Relaxed structures: In3GaAl2Sb6

The amount of Cd in In3GaAl2Sb6 was varied, by putting it in place of one In atom (site 2 of 3) in cells of 36 and 24 atoms. In each cell the atoms and the lattice relaxed.

Cd substituting for In (site 2 of 3) in In3GaAl2Sb6 (Cm), 11.1% Cd, relaxed in PBEsol (VASP):
36
Lattice="7.4465 -6.7132 -0.0058 -7.4465 -6.7132 0.0058 5.4153 0 -11.3896" pbc="T T T"
Sb 4.827 -11.197 -9.991
Sb 4.815 -6.713 -10.001
Sb 4.827 -2.23 -9.991
In 9.503 -8.92 -9.487
In 2.05 -6.713 -9.496
In 9.503 -4.506 -9.487
Sb 1.273 -8.965 -8.055
Sb 1.273 -4.462 -8.055
Sb 8.702 -6.713 -8
Al -1.345 -8.941 -7.582
Al 6.083 -6.713 -7.598
Al -1.345 -4.486 -7.582
Sb 5.491 -8.957 -6.187
Sb -1.933 -6.713 -6.188
Sb 5.491 -4.469 -6.187
In 2.72 -8.973 -5.674
Cd -4.637 -6.713 -5.696
In 2.72 -4.454 -5.674
Sb 1.917 -11.234 -4.289
Sb 1.917 -2.192 -4.289
Sb 1.944 -6.713 -4.247
Al -0.68 -11.179 -3.783
Al -0.676 -6.713 -3.804
Al -0.68 -2.248 -3.783
Sb -1.285 -8.942 -2.375
Sb 6.181 -6.713 -2.383
Sb -1.285 -4.484 -2.375
In 3.381 -11.189 -1.929
In 3.41 -6.713 -1.89
In 3.381 -2.238 -1.929
Sb 2.592 -8.951 -0.454
Sb -4.848 -6.713 -0.462
Sb 2.592 -4.475 -0.454
Ga -0.016 -8.955 0
Ga 7.442 -6.713 -0.011
Ga -0.016 -4.472 0

Cd substituting for In (site 2 of 3) in In3GaAl2Sb6 (Cm), 16.7% Cd, relaxed in PBEsol (VASP):
24
Lattice="7.4773 2.2192 -0.0249 0.0012 8.8728 0.001 2.0096 -2.2167 11.4115" pbc="T T T"
Ga 7.463 2.217 -0.025
Sb 6.877 4.438 1.38
Sb 6.871 8.874 1.393
In 4.105 4.412 1.869
In 4.095 8.902 1.904
Sb 3.307 6.642 3.335
Sb 3.306 2.236 3.386
Al 0.687 2.207 3.798
Al 0.683 6.668 3.814
Sb 7.563 2.223 5.195
Sb 7.535 6.653 5.196
Cd 4.854 2.215 5.662
In 4.761 6.658 5.718
Sb 3.958 0.05 7.131
Sb 3.938 4.385 7.115
Al 1.349 -0.008 7.6
Al 8.808 6.666 7.593
Sb 8.203 4.433 9.006
Sb 8.201 8.879 9.023
In 5.419 -0.007 9.483
In 5.418 4.446 9.461
Sb 4.602 2.226 10.94
Sb 4.608 6.648 10.961
Ga 9.467 4.443 11.379
